Crystal record: Ti3Co3NiPtAl2 (Cm)

This crystal was built from Ti3Co3Pt2Al2 (C2/m; itself made from TiCo by substitution) by replacing 50% of the Pt by Ni in an ordered pattern.

How was it computed?
We optimised the atoms and lattice with plane-wave r2SCAN in VASP, keeping the symmetry. For comparison we relaxed it with PBEsol (VASP) and the machine-learned potential PET-OMat-S.

Computing times, on virtual CPUs of a shared AMD EPYC server
Method | k-points | One run
r2SCAN (VASP) | 8×8×6 | not given
r2SCAN (GPAW) | 8×8×6 | 38 min on 8 CPUs
PBEsol (VASP) | 8×8×6 | not given
PET-OMat-S | n/a | under 1 s on 1 CPU
PBEsol+DMFT (w2dynamics) | 8×8×8 | not given
One run is the wall time to compute the 10-atom cell from scratch, at fixed geometry with those k-points, plus any analysis of its bands, orbitals and charges, which differs between methods. DMFT's k-points and times are for primitive cells, which can have fewer atoms, and one run covers its bands and all the iterations of its loop.

r2SCAN tends to overstate a metal's moments. The spins were started parallel, and another order may lie lower.

What does the calculation predict?
Property | r2SCAN | PBEsol | PET-OMat-S
Formation energy (eV/atom) | −0.620 | −0.608 | −0.580
Spin moment per atom (μB) | 0.47 | 0.08 | n/a
Volume per atom (Å³) | 13.31 | 12.85 | 13.36
Bulk modulus (GPa) | n/a | n/a | 161

It has no band gap in r2SCAN, and the states at the Fermi level are mainly Ti d and Co d. The force field EAM has no result, as it relaxes the crystal to another structure. Dynamical mean-field theory (PBEsol+DMFT in w2dynamics; U = 7.3 eV and J = 0.88 eV on Co d; U = 8.5 eV and J = 0.93 eV on Ni d; U = 3.7 eV and J = 0.57 eV on Ti d) describes the paramagnet at 600 K. Such results depend on U and J. The paramagnet is a Fermi liquid. It has a mass enhancement of 1.6 and no large unscreened d moment.

What is known of its stability?
At 0 K, PET-OMat-S finds no imaginary vibration in a supercell of 80 atoms. Its r2SCAN energy of mixing from Ti3Co3Pt2Al2 and Ti3Co3Ni2Al2 in the C2/m structure is −16 meV/atom.

Where are the atoms?
The crystal is monoclinic (Cm). Its primitive cell in fractional coordinates:
a, b, c = 6.662, 6.662, 5.215 Å; α, β, γ = 104.95°, 104.95°, 36.7°
Al 0.8032 0.8032 0.7084
Al 0.2039 0.2039 0.294
Ti 0.6077 0.6077 0.9089
Ti 0.9948 0.9948 0.5053
Ti 0.3914 0.3914 0.0837
Co 0.8035 0.8035 0.2083
Co 0.1979 0.1979 0.7925
Co 0.0009 0.0009 0.9974
Ni 0.398 0.398 0.6013
Pt 0.5988 0.5988 0.4003